Relaxed structures: Ti2CoNiSi2

One point defect at a time was put into Ti2CoNiSi2: Ni-on-Ti antisite (next to 4 Co, 2 Ni and 5 Si); Ni vacancy; Co-on-Ni antisite. The perfect cell has 24 atoms. Its lattice was held, and the atoms relaxed.

A neutral Ni-on-Ti antisite (next to 4 Co, 2 Ni and 5 Si) in Ti2CoNiSi2 (Pmc21), 24-atom cell, relaxed in r2SCAN:
24
Lattice="-3.6468 0 -6.1213 3.6468 0 -6.1213 3.6468 -6.9153 0" pbc="T T T"
Ni 1.823 -1.281 -10.093
Ti 1.823 -3.941 -9.284
Ti 3.66 -6.432 -9.034
Co 0.009 -2.151 -8.352
Si -1.823 -1.001 -7.777
Si 1.823 -0.944 -7.766
Si -0.036 -4.301 -7.46
Si 3.683 -4.301 -7.46
Ni 1.823 -5.653 -7.021
Ni 5.47 -5.643 -7.006
Ni -1.823 -2.87 -6.274
Ti 1.823 -3.004 -6.237
Ti 0.007 -0.489 -5.99
Ti 3.64 -0.489 -5.99
Co -0.03 -4.774 -5.246
Co 3.676 -4.774 -5.246
Si 5.47 -6.034 -4.704
Si 1.823 -5.928 -4.727
Si -0.04 -2.604 -4.507
Si 3.687 -2.604 -4.507
Ni 1.823 -1.309 -3.936
Ti 1.823 -3.872 -3.148
Ti 3.634 -6.432 -2.913
Co -0.009 -2.151 -2.231

A neutral Ni-on-Ti antisite (next to 4 Co, 2 Ni and 5 Si) in Ti2CoNiSi2 (Pmc21), 24-atom cell, relaxed in PBEsol:
24
Lattice="-3.6313 0 -6.0837 3.6313 0 -6.0837 3.6313 -6.9037 0" pbc="T T T"
Ni 1.816 -1.279 -10.034
Ti 1.816 -3.941 -9.237
Ti 3.64 -6.417 -8.974
Co 0.01 -2.145 -8.296
Si -1.816 -0.996 -7.727
Si 1.816 -0.933 -7.716
Si -0.035 -4.287 -7.419
Si 3.666 -4.287 -7.419
Ni 1.816 -5.639 -6.981
Ni 5.447 -5.629 -6.969
Ti 1.816 -2.997 -6.206
Ni -1.816 -2.868 -6.225
Ti 0.003 -0.489 -5.95
Ti 3.629 -0.489 -5.95
Co -0.031 -4.768 -5.209
Co 3.662 -4.768 -5.209
Si 5.447 -6.034 -4.674
Si 1.816 -5.925 -4.692
Si -0.04 -2.604 -4.482
Si 3.671 -2.604 -4.482
Ni 1.816 -1.316 -3.92
Ti 1.816 -3.867 -3.134
Ti 3.622 -6.417 -2.89
Co -0.01 -2.145 -2.213

A neutral Ni vacancy in Ti2CoNiSi2 (Pmc21), 24-atom cell, relaxed in r2SCAN:
23
Lattice="-3.6468 0 -6.1213 3.6468 0 -6.1213 3.6468 -6.9153 0" pbc="T T T"
Ni 1.823 -1.27 -10.06
Ti 1.823 -3.892 -9.323
Ti 3.613 -6.498 -9.067
Co 0.062 -2.183 -8.288
Si -1.823 -1.054 -7.891
Si 1.823 -0.917 -7.733
Si 0.016 -4.374 -7.531
Si 3.631 -4.374 -7.531
Ni 1.823 -5.653 -6.998
Ni 5.47 -5.635 -7.009
Ti -1.823 -3.052 -6.186
Ti 1.823 -3.054 -6.206
Ti -0.089 -0.419 -6.043
Ti 3.736 -0.419 -6.043
Co -0.012 -4.742 -5.274
Co 3.659 -4.742 -5.273
Si 5.47 -6.006 -4.722
Si 1.823 -5.924 -4.682
Si 0.081 -2.476 -4.426
Si 3.565 -2.476 -4.426
Ti 1.823 -3.851 -3.139
Ti 3.681 -6.498 -2.945
Co -0.062 -2.183 -2.167

A neutral Ni vacancy in Ti2CoNiSi2 (Pmc21), 24-atom cell, relaxed in PBEsol:
23
Lattice="-3.6313 0 -6.0837 3.6313 0 -6.0837 3.6313 -6.9037 0" pbc="T T T"
Ni 1.816 -1.273 -10.001
Ti 1.816 -3.903 -9.287
Ti 3.613 -6.481 -9.005
Co 0.07 -2.177 -8.226
Si -1.816 -1.047 -7.874
Si 1.816 -0.901 -7.672
Si 0.014 -4.358 -7.485
Si 3.618 -4.358 -7.485
Ni 1.816 -5.641 -6.971
Ni 5.447 -5.617 -6.962
Ti -1.816 -3.025 -6.154
Ti 1.816 -3.048 -6.175
Ti -0.102 -0.422 -6.008
Ti 3.733 -0.422 -6.008
Co -0.023 -4.736 -5.225
Co 3.654 -4.736 -5.225
Si 5.447 -6.048 -4.685
Si 1.816 -5.916 -4.656
Si 0.097 -2.463 -4.395
Si 3.534 -2.463 -4.395
Ti 1.816 -3.86 -3.124
Ti 3.65 -6.481 -2.921
Co -0.07 -2.177 -2.142

A neutral Co-on-Ni antisite in Ti2CoNiSi2 (Pmc21), 24-atom cell, relaxed in r2SCAN:
24
Lattice="-3.6468 0 -6.1213 3.6468 0 -6.1213 3.6468 -6.9153 0" pbc="T T T"
Ni 1.823 -1.28 -10.066
Ti 1.823 -3.896 -9.288
Ti 3.616 -6.474 -9.067
Co 0.003 -2.161 -8.32
Si -1.823 -0.962 -7.778
Si 1.823 -0.938 -7.78
Si 0.002 -4.353 -7.524
Si 3.644 -4.353 -7.524
Ni 1.823 -5.641 -7.006
Ni 5.47 -5.627 -7.013
Ti -1.823 -3.03 -6.216
Ti 1.823 -3.012 -6.221
Ti 0.008 -0.454 -5.99
Ti 3.638 -0.454 -5.99
Co 0.004 -4.751 -5.267
Co 3.643 -4.751 -5.267
Si 1.823 -5.972 -4.711
Si 5.47 -5.976 -4.725
Si 0.005 -2.55 -4.45
Si 3.642 -2.55 -4.45
Co 1.823 -1.279 -3.942
Ti 1.823 -3.881 -3.172
Ti 3.677 -6.474 -2.946
Co -0.003 -2.161 -2.199

A neutral Co-on-Ni antisite in Ti2CoNiSi2 (Pmc21), 24-atom cell, relaxed in PBEsol:
24
Lattice="-3.6313 0 -6.0837 3.6313 0 -6.0837 3.6313 -6.9037 0" pbc="T T T"
Ni 1.816 -1.285 -10.011
Ti 1.816 -3.896 -9.24
Ti 3.604 -6.458 -9.006
Co 0.003 -2.153 -8.26
Si -1.816 -0.948 -7.727
Si 1.816 -0.926 -7.731
Si 0.002 -4.338 -7.48
Si 3.629 -4.338 -7.48
Ni 1.816 -5.624 -6.969
Ni 5.447 -5.612 -6.975
Ti -1.816 -3.017 -6.188
Ti 1.816 -2.997 -6.191
Ti 0.009 -0.458 -5.947
Ti 3.622 -0.458 -5.947
Co 0.003 -4.748 -5.226
Co 3.628 -4.748 -5.226
Si 1.816 -5.972 -4.68
Si 5.447 -5.977 -4.692
Si 0.006 -2.555 -4.426
Si 3.625 -2.555 -4.426
Co 1.816 -1.282 -3.924
Ti 1.816 -3.884 -3.16
Ti 3.658 -6.458 -2.922
Co -0.003 -2.153 -2.177
